AuFeOTe (Cmme)

AuFeOTe was modelled from AuFeOSe (P4/nmm; itself made from CuFeOS by substitution) by replacing Se by Te.

Method
We optimised the atoms and lattice with plane-wave PBE, keeping the symmetry. We then ran r2SCAN on the result. For comparison we relaxed it with the machine-learned potential SevenNet-0.

Computing times, on virtual CPUs of a shared Intel Xeon (Granite Rapids) server
Method | k-points | One run
PBE | 6×6×4 | 88 s on 12 CPUs
r2SCAN | 6×6×4 | 2.6 min on 8 CPUs
HSE06 | 3×3×2 | 9.4 min on 12 CPUs
SevenNet-0 | n/a | under 1 s on 1 CPU
One run is the wall time to compute the 16-atom cell from scratch, at fixed geometry with those k-points, plus any analysis of its bands, orbitals and charges, which differs between methods.

The density of states is a broadened average over interpolated bands, and can be 20% or more from the value at the Fermi level itself. Bulk AuFeOTe was computed with one antiparallel order, which can lower its symmetry. At its relaxed geometry under PBE, the parallel order ends about 75 meV per magnetic atom higher, and no other order was tried.

Structure
data_AuFeOTe
_symmetry_space_group_name_H-M 'Cmme'
_symmetry_Int_Tables_number 67
_cell_length_a 5.581
_cell_length_b 5.666
_cell_length_c 9.778
_cell_angle_alpha 90
_cell_angle_beta 90
_cell_angle_gamma 90
loop_
_atom_site_label
_atom_site_fract_x
_atom_site_fract_y
_atom_site_fract_z
O1 0 0.25 0.0384
Fe1 0.25 0 0
Te1 0 0.25 0.713
Au1 0.25 0 0.5

Properties
Property | Method and value
Formation energy (eV/atom) | PBE gives −0.297
Volume per atom (Å³) | PBE gives 19.33, SevenNet-0 gives 21.69
Density of states within 0.4 eV of E_F (states/eV per atom) | PBE gives 0.72, r2SCAN gives 0.59

It has no band gap in PBE.

Stability
At 0 K, SevenNet-0 finds it unstable, with imaginary vibration at the zone centre (down to 81i cm⁻¹).